Relaxed structures: Y2Ru2O7

In Y2Ru2O7, every Ru atom was replaced by Hf or Pt. Each began in the structure of Y2Ru2O7, and the atoms and the lattice relaxed within its symmetry.

Y2Hf2O7 (Fd-3m), relaxed in LDA:
{"group": "Fd-3m", "origin": 2, "cell": {"a": 10.313}, "sites": [["Hf", "16c", 0, 0, 0], ["O", "8b", 0.125, 0.125, 0.625], ["O", "48f", 0.0902, 0.375, 0.375], ["Y", "16d", 0, 0, 0.5]]}

Y2Pt2O7 (Fd-3m), relaxed in LDA:
{"group": "Fd-3m", "origin": 2, "cell": {"a": 10.053}, "sites": [["O", "8b", 0.125, 0.125, 0.625], ["O", "48f", 0.0906, 0.375, 0.375], ["Pt", "16c", 0, 0, 0], ["Y", "16d", 0, 0, 0.5]]}

Y2Hf2O7 (Fd-3m), held on the lattice of Y2Ru2O7, relaxed in LDA:
{"group": "Fd-3m", "origin": 2, "cell": {"a": 9.982}, "sites": [["Hf", "16c", 0, 0, 0], ["O", "8b", 0.125, 0.125, 0.625], ["O", "48f", 0.0942, 0.375, 0.375], ["Y", "16d", 0, 0, 0.5]]}
